Relaxed structures: Pt2Ga3

In Pt2Ga3, one Pt atom in 12 was replaced by Ni, Cu or Au. All runs used one cell of 30 atoms, in which the atoms and the lattice relaxed.

Pt2Ga3 (P-3m1), relaxed in r2SCAN+rVV10:
{"group": "P-3m1", "cell": {"a": 4.217, "c": 5.254}, "sites": [["Ga", "1a", 0, 0, 0], ["Ga", "2d", "1/3", "2/3", 0.6425], ["Pt", "2d", "1/3", "2/3", 0.1662]]}

Ni substituting for Pt in Pt2Ga3 (P-3m1), 1 in 12, relaxed in PBEsol:
{"group": "P31m", "cell": {"a": 7.298, "c": 10.445}, "sites": [["Ga", "1a", 0, 0, 0.1751], ["Ga", "1a", 0, 0, 0.6917], ["Ga", "2b", "1/3", "2/3", 0.1778], ["Ga", "2b", "1/3", "2/3", 0.6792], ["Ga", "3c", 0, 0.3279, 0.9948], ["Ga", "3c", 0, 0.334, 0.5008], ["Ga", "3c", 0, 0.6674, 0.3196], ["Ga", "3c", 0, 0.6772, 0.8238], ["Ni", "1a", 0, 0, 0.9286], ["Pt", "1a", 0, 0, 0.416], ["Pt", "2b", "1/3", "2/3", 0.4186], ["Pt", "2b", "1/3", "2/3", 0.9171], ["Pt", "3c", 0, 0.6677, 0.0784], ["Pt", "3c", 0, 0.6705, 0.5838]]}

Ni substituting for Pt in Pt2Ga3 (P-3m1), 1 in 12, relaxed in r2SCAN+rVV10:
{"group": "P31m", "cell": {"a": 7.278, "c": 10.437}, "sites": [["Ga", "1a", 0, 0, 0.1743], ["Ga", "1a", 0, 0, 0.6928], ["Ga", "2b", "1/3", "2/3", 0.1775], ["Ga", "2b", "1/3", "2/3", 0.6787], ["Ga", "3c", 0, 0.3278, 0.9942], ["Ga", "3c", 0, 0.3342, 0.5008], ["Ga", "3c", 0, 0.6673, 0.3197], ["Ga", "3c", 0, 0.678, 0.8245], ["Ni", "1a", 0, 0, 0.9289], ["Pt", "1a", 0, 0, 0.4139], ["Pt", "2b", "1/3", "2/3", 0.4177], ["Pt", "2b", "1/3", "2/3", 0.9157], ["Pt", "3c", 0, 0.6672, 0.0791], ["Pt", "3c", 0, 0.6716, 0.5853]]}

Cu substituting for Pt in Pt2Ga3 (P-3m1), 1 in 12, relaxed in PBEsol:
{"group": "P31m", "cell": {"a": 7.34, "c": 10.409}, "sites": [["Cu", "1a", 0, 0, 0.9266], ["Ga", "1a", 0, 0, 0.1796], ["Ga", "1a", 0, 0, 0.687], ["Ga", "2b", "1/3", "2/3", 0.1769], ["Ga", "2b", "1/3", "2/3", 0.6767], ["Ga", "3c", 0, 0.334, 0.5001], ["Ga", "3c", 0, 0.3356, 0.0029], ["Ga", "3c", 0, 0.6661, 0.822], ["Ga", "3c", 0, 0.6677, 0.3199], ["Pt", "1a", 0, 0, 0.4196], ["Pt", "2b", "1/3", "2/3", 0.4176], ["Pt", "2b", "1/3", "2/3", 0.9172], ["Pt", "3c", 0, 0.6689, 0.5824], ["Pt", "3c", 0, 0.675, 0.0762]]}

Cu substituting for Pt in Pt2Ga3 (P-3m1), 1 in 12, relaxed in r2SCAN+rVV10:
{"group": "P31m", "cell": {"a": 7.324, "c": 10.396}, "sites": [["Cu", "1a", 0, 0, 0.9262], ["Ga", "1a", 0, 0, 0.1794], ["Ga", "1a", 0, 0, 0.6873], ["Ga", "2b", "1/3", "2/3", 0.1765], ["Ga", "2b", "1/3", "2/3", 0.6765], ["Ga", "3c", 0, 0.3341, 0.5002], ["Ga", "3c", 0, 0.3357, 0.0027], ["Ga", "3c", 0, 0.6669, 0.8224], ["Ga", "3c", 0, 0.6678, 0.32], ["Pt", "1a", 0, 0, 0.4185], ["Pt", "2b", "1/3", "2/3", 0.4163], ["Pt", "2b", "1/3", "2/3", 0.9162], ["Pt", "3c", 0, 0.6691, 0.5836], ["Pt", "3c", 0, 0.6754, 0.0768]]}

Au substituting for Pt in Pt2Ga3 (P-3m1), 1 in 12, relaxed in PBEsol:
{"group": "P31m", "cell": {"a": 7.361, "c": 10.488}, "sites": [["Au", "1a", 0, 0, 0.9111], ["Ga", "1a", 0, 0, 0.1811], ["Ga", "1a", 0, 0, 0.672], ["Ga", "2b", "1/3", "2/3", 0.1783], ["Ga", "2b", "1/3", "2/3", 0.6766], ["Ga", "3c", 0, 0.3335, 0.499], ["Ga", "3c", 0, 0.3379, 0.0093], ["Ga", "3c", 0, 0.6531, 0.8203], ["Ga", "3c", 0, 0.6669, 0.3215], ["Pt", "1a", 0, 0, 0.4189], ["Pt", "2b", "1/3", "2/3", 0.4173], ["Pt", "2b", "1/3", "2/3", 0.9185], ["Pt", "3c", 0, 0.666, 0.5814], ["Pt", "3c", 0, 0.6722, 0.0803]]}

Au substituting for Pt in Pt2Ga3 (P-3m1), 1 in 12, relaxed in r2SCAN+rVV10:
{"group": "P31m", "cell": {"a": 7.342, "c": 10.497}, "sites": [["Au", "1a", 0, 0, 0.9095], ["Ga", "1a", 0, 0, 0.1811], ["Ga", "1a", 0, 0, 0.6715], ["Ga", "2b", "1/3", "2/3", 0.178], ["Ga", "2b", "1/3", "2/3", 0.6764], ["Ga", "3c", 0, 0.3336, 0.499], ["Ga", "3c", 0, 0.3379, 0.01], ["Ga", "3c", 0, 0.6527, 0.8204], ["Ga", "3c", 0, 0.6669, 0.3216], ["Pt", "1a", 0, 0, 0.418], ["Pt", "2b", "1/3", "2/3", 0.4161], ["Pt", "2b", "1/3", "2/3", 0.9174], ["Pt", "3c", 0, 0.6659, 0.5825], ["Pt", "3c", 0, 0.6725, 0.0812]]}
